Relaxed structures: Sb

In pure Sb, one Sb atom in 32 was replaced by Te or Pb. All runs used one cell of 32 atoms, in which the atoms and the lattice relaxed.

Te substituting for Sb in Sb (R-3m), 1 in 32, relaxed in PBEsol (VASP):
{"group": "R3m", "cell": {"a": 17.296, "c": 11.094}, "sites": [["Sb", "3a", 0, 0, 0.2632], ["Sb", "9b", 0.0832, 0.1664, 0.4032], ["Sb", "9b", 0.0832, 0.1664, 0.9289], ["Sb", "9b", 0.1659, 0.0829, 0.0679], ["Sb", "9b", 0.1667, 0.3333, 0.597], ["Sb", "9b", 0.1674, 0.3348, 0.0735], ["Sb", "9b", 0.1726, 0.0863, 0.5935], ["Sb", "18c", 0.0825, 0.4155, 0.4024], ["Sb", "18c", 0.0846, 0.417, 0.9317], ["Te", "3a", 0, 0, 0.7402]]}
